Crystal record: LaLuTa2S8 (Cm)

This crystal was built from LaScTa2O8 (Cm; itself made from LaTaO4 by substitution) by replacing O by S, then replacing Sc by Lu.

How was it computed?
We optimised the atoms and lattice with plane-wave PBE, keeping the symmetry. We then ran the hybrid HSE06+D3(BJ) on the result.

Computing times, on virtual CPUs of a shared Intel Xeon (Granite Rapids) server
Method | k-points | One run
PBE | 5×5×4 | 2.3 min on 2 CPUs
r2SCAN+rVV10 | 5×5×4 | 94 s on 2 CPUs
HSE06+D3(BJ) | 3×3×2 | 9.4 min on 1 CPU
One run is the wall time to compute the 12-atom cell from scratch, at fixed geometry with those k-points, plus any analysis of its bands, orbitals and charges, which differs between methods.

A machine-learned potential finds that this structure, once disturbed, distorts and gains at least 30 meV per atom. The HSE06+D3(BJ) k-mesh misses a band edge, which was reached by a step of 0.22 eV along the PBE bands. The formation energy's elemental references include the S8 molecule.

Where are the atoms?
data_LaLuTa2S8
_symmetry_space_group_name_H-M 'Cm'
_symmetry_Int_Tables_number 8
_cell_length_a 18.147
_cell_length_b 4.773
_cell_length_c 6.651
_cell_angle_alpha 90
_cell_angle_beta 90.8
_cell_angle_gamma 90
loop_
_atom_site_label
_atom_site_fract_x
_atom_site_fract_y
_atom_site_fract_z
S1 0.1022 0 0.2361
S2 0.9021 0 0.6992
S3 0.5343 0 0.9142
S4 0.4809 0 0.4316
S5 0.2927 0 0.5703
S6 0.7131 0 0.0623
S7 0.354 0 0.09
S8 0.6648 0 0.5685
Lu1 0.7954 0 0.3925
La1 0.1637 0 0.8436
Ta1 0.4094 0 0.7899
Ta2 0.5874 0 0.2686

What is known of its stability?
At 0 K, the machine-learned potential PET-OMat-S finds it unstable, with imaginary vibration at the zone centre (down to 46i cm⁻¹).

What does the calculation predict?
Property | PBE | HSE06+D3(BJ)
Band gap (eV) | 0.48 | 1.15
Formation energy (eV/atom) | −1.270 | n/a
Volume per atom (Å³) | 24.00 | n/a
Harmonic-mean electron mass (m_e) | 0.524 | n/a

In PBE the gap is indirect; the valence edge is mainly S p; the conduction edge is mainly Ta d.